Relaxed structures: NaLiNb2O6

In NaLiNb2O6, one Na atom in 4 was replaced by Ba or Hg. All runs used one cell of 40 atoms, in which the atoms and the lattice relaxed.

Ba substituting for Na in NaLiNb2O6 (R3), 1 in 4, relaxed in PBEsol (Quantum ESPRESSO):
{"group": "R3", "cell": {"a": 10.913, "c": 13.84}, "sites": [["Ba", "3a", 0, 0, 0.7433], ["Li", "3a", 0, 0, 0.2899], ["Li", "9b", 0.157, 0.3407, 0.6218], ["Na", "9b", 0.0023, 0.502, 0.7553], ["Nb", "3a", 0, 0, 0.4988], ["Nb", "3a", 0, 0, 0.9921], ["Nb", "9b", 0.0081, 0.5063, 0.9939], ["Nb", "9b", 0.1698, 0.8291, 0.8297], ["O", "9b", 0.0011, 0.2054, 0.2377], ["O", "9b", 0.0017, 0.2804, 0.7341], ["O", "9b", 0.0033, 0.7148, 0.2342], ["O", "9b", 0.0057, 0.7713, 0.7327], ["O", "9b", 0.045, 0.8856, 0.4012], ["O", "9b", 0.0453, 0.1693, 0.9033], ["O", "9b", 0.1664, 0.0421, 0.5729], ["O", "9b", 0.1689, 0.1128, 0.0666]]}

Hg substituting for Na in NaLiNb2O6 (R3), 1 in 4, spin-polarized, relaxed in PBEsol (Quantum ESPRESSO):
{"group": "R3", "cell": {"a": 10.77, "c": 13.852}, "sites": [["Hg", "3a", 0, 0, 0.7464], ["Li", "3a", 0, 0, 0.2876], ["Li", "9b", 0.1659, 0.3364, 0.6221], ["Na", "9b", 0.0009, 0.5028, 0.7605], ["Nb", "3a", 0, 0, 0.5038], ["Nb", "3a", 0, 0, 0.9986], ["Nb", "9b", 0.005, 0.502, 0.9972], ["Nb", "9b", 0.1661, 0.3347, 0.8355], ["O", "9b", 0.0031, 0.1979, 0.2335], ["O", "9b", 0.0032, 0.2894, 0.7314], ["O", "9b", 0.0061, 0.7788, 0.7305], ["O", "9b", 0.0329, 0.1706, 0.9052], ["O", "9b", 0.0356, 0.6667, 0.9005], ["O", "9b", 0.0435, 0.8839, 0.3982], ["O", "9b", 0.1701, 0.12, 0.0661], ["O", "9b", 0.1718, 0.0368, 0.5652]]}
